Relaxed structures: Zr3NbN4

One point defect at a time was put into Zr3NbN4: Zr vacancy (site 2 of 3); Zr vacancy (site 3 of 3). The perfect cell has 32 atoms. Its lattice was held, and the atoms relaxed.

Zr3NbN4 (I4/mmm), relaxed in PBE (VASP):
{"group": "I4/mmm", "cell": {"a": 4.542, "c": 18.291}, "sites": [["N", "2a", 0, 0, 0], ["N", "2b", 0, 0, 0.5], ["N", "4e", 0, 0, 0.2491], ["N", "8g", 0, 0.5, 0.1249], ["Nb", "4e", 0, 0, 0.3726], ["Zr", "4c", 0, 0.5, 0], ["Zr", "4d", 0, 0.5, 0.25], ["Zr", "4e", 0, 0, 0.1243]]}

A neutral Zr vacancy (site 2 of 3) in Zr3NbN4 (I4/mmm), 32-atom cell, relaxed in PBE (VASP):
{"group": "C222", "cell": {"a": 6.424, "b": 18.291, "c": 6.424}, "sites": [["N", "4g", 0, 0.1232, 0], ["N", "4g", 0, 0.3724, 0], ["N", "4h", 0, 0.1241, 0.5], ["N", "4h", 0, 0.3749, 0.5], ["N", "4k", 0.25, 0.25, 0.2495], ["N", "4k", 0.25, 0.25, 0.7504], ["N", "8l", 0.2466, 0.0011, 0.7464], ["Nb", "8l", 0.246, 0.3796, 0.7544], ["Zr", "2a", 0, 0, 0], ["Zr", "2c", 0, 0.5, 0.5], ["Zr", "2d", 0, 0, 0.5], ["Zr", "4g", 0, 0.2475, 0], ["Zr", "4h", 0, 0.2484, 0.5], ["Zr", "8l", 0.2424, 0.3795, 0.2437]]}

A neutral Zr vacancy (site 3 of 3) in Zr3NbN4 (I4/mmm), 32-atom cell, relaxed in PBE (VASP):
31
Lattice="0 -6.4236 0 6.4236 0 0 0 -3.2118 9.1455" pbc="T T T"
N 0.021 -6.405 0.01
N 3.191 -6.405 0.01
Nb 4.818 -4.818 0.001
N 0.021 -3.231 0.01
N 3.191 -3.231 0.01
Zr 3.239 -6.454 2.22
Zr 6.396 -6.454 2.22
N 4.818 -4.818 2.234
Zr 3.239 -3.182 2.22
Zr 6.396 -3.182 2.22
N 1.606 -4.818 2.273
N 1.606 -1.606 2.265
N 4.818 -1.606 2.396
Nb 4.818 -4.818 4.519
Nb 1.606 -8.03 4.645
Zr 4.818 -8.03 4.633
N 3.219 -6.418 4.56
N 6.417 -6.418 4.56
Zr 1.606 -4.818 4.58
N 3.219 -3.217 4.56
N 6.417 -3.217 4.56
N 4.818 -4.818 6.746
N 1.606 -8.03 6.903
N 4.818 -8.03 6.907
Zr 3.232 -6.392 6.921
Zr 6.403 -6.392 6.921
N 1.606 -4.818 6.855
Zr 3.232 -3.243 6.921
Zr 6.403 -3.243 6.921
Zr 1.606 -8.03 9.114
Nb 1.606 -4.818 9.104
